Relaxed structures: Th2Pd2In

In Th2Pd2In, one In atom in 6 was replaced by Mg or Ga. All runs used one cell of 30 atoms, in which the atoms and the lattice relaxed.

Th2Pd2In (P4/mbm), relaxed in r2SCAN+SOC:
{"group": "P4/mbm", "cell": {"a": 7.878, "c": 3.865}, "sites": [["In", "2b", 0, 0, 0.5], ["Pd", "4h", 0.1281, 0.3719, 0.5], ["Th", "4g", 0.1752, 0.6752, 0]]}

Th2Pd2In (P4/mbm), relaxed in HSE06:
{"group": "P4/mbm", "cell": {"a": 7.909, "c": 3.834}, "sites": [["In", "2b", 0, 0, 0.5], ["Pd", "4h", 0.1277, 0.3723, 0.5], ["Th", "4g", 0.1757, 0.6757, 0]]}

Mg substituting for In in Th2Pd2In (P4/mbm), 1 in 6, relaxed in r2SCAN:
{"group": "P4/m", "cell": {"a": 7.894, "c": 11.574}, "sites": [["In", "1c", 0.5, 0.5, 0], ["In", "2g", 0, 0, 0.3248], ["In", "2h", 0.5, 0.5, 0.3366], ["Mg", "1a", 0, 0, 0], ["Pd", "4j", 0.1272, 0.3685, 0], ["Pd", "8l", 0.1284, 0.3724, 0.3336], ["Th", "4k", 0.1734, 0.6776, 0.5], ["Th", "8l", 0.1758, 0.6746, 0.1668]]}

Mg substituting for In in Th2Pd2In (P4/mbm), 1 in 6, relaxed in PBEsol:
{"group": "P4/m", "cell": {"a": 7.788, "c": 11.499}, "sites": [["In", "1c", 0.5, 0.5, 0], ["In", "2g", 0, 0, 0.3255], ["In", "2h", 0.5, 0.5, 0.3367], ["Mg", "1a", 0, 0, 0], ["Pd", "4j", 0.1282, 0.3691, 0], ["Pd", "8l", 0.1285, 0.3719, 0.3334], ["Th", "4k", 0.1728, 0.677, 0.5], ["Th", "8l", 0.1754, 0.6737, 0.1669]]}

Mg substituting for In in Th2Pd2In (P4/mbm), 1 in 6, relaxed in HSE06:
{"group": "P4/m", "cell": {"a": 7.908, "c": 11.505}, "sites": [["In", "1c", 0.5, 0.5, 0], ["In", "2g", 0, 0, 0.3262], ["In", "2h", 0.5, 0.5, 0.3356], ["Mg", "1a", 0, 0, 0], ["Pd", "4j", 0.1278, 0.3701, 0], ["Pd", "8l", 0.128, 0.3728, 0.3335], ["Th", "4k", 0.1742, 0.677, 0.5], ["Th", "8l", 0.1757, 0.6753, 0.1669]]}

Ga substituting for In in Th2Pd2In (P4/mbm), 1 in 6, relaxed in r2SCAN:
{"group": "P4/m", "cell": {"a": 7.863, "c": 11.584}, "sites": [["Ga", "1a", 0, 0, 0], ["In", "1c", 0.5, 0.5, 0], ["In", "2g", 0, 0, 0.338], ["In", "2h", 0.5, 0.5, 0.3282], ["Pd", "4j", 0.1266, 0.3705, 0], ["Pd", "8l", 0.1281, 0.3718, 0.3326], ["Th", "4k", 0.1771, 0.6738, 0.5], ["Th", "8l", 0.1725, 0.6809, 0.1651]]}

Ga substituting for In in Th2Pd2In (P4/mbm), 1 in 6, relaxed in PBEsol:
{"group": "P4/m", "cell": {"a": 7.753, "c": 11.52}, "sites": [["Ga", "1a", 0, 0, 0], ["In", "1c", 0.5, 0.5, 0], ["In", "2g", 0, 0, 0.3381], ["In", "2h", 0.5, 0.5, 0.3279], ["Pd", "4j", 0.1268, 0.3697, 0], ["Pd", "8l", 0.1284, 0.3714, 0.3327], ["Th", "4k", 0.1768, 0.6731, 0.5], ["Th", "8l", 0.1719, 0.6803, 0.1652]]}

Ga substituting for In in Th2Pd2In (P4/mbm), 1 in 6, relaxed in r2SCAN+SOC:
{"group": "P4/m", "cell": {"a": 7.846, "c": 11.603}, "sites": [["Ga", "1a", 0, 0, 0], ["In", "1c", 0.5, 0.5, 0], ["In", "2g", 0, 0, 0.3378], ["In", "2h", 0.5, 0.5, 0.3284], ["Pd", "4j", 0.1267, 0.3705, 0], ["Pd", "8l", 0.1281, 0.3719, 0.3327], ["Th", "4k", 0.1767, 0.6736, 0.5], ["Th", "8l", 0.1721, 0.6805, 0.1651]]}

Ga substituting for In in Th2Pd2In (P4/mbm), 1 in 6, relaxed in HSE06:
{"group": "P4/m", "cell": {"a": 7.877, "c": 11.512}, "sites": [["Ga", "1a", 0, 0, 0], ["In", "1c", 0.5, 0.5, 0], ["In", "2g", 0, 0, 0.3375], ["In", "2h", 0.5, 0.5, 0.3288], ["Pd", "4j", 0.1263, 0.371, 0], ["Pd", "8l", 0.1278, 0.3722, 0.3327], ["Th", "4k", 0.177, 0.6741, 0.5], ["Th", "8l", 0.1731, 0.6808, 0.1653]]}
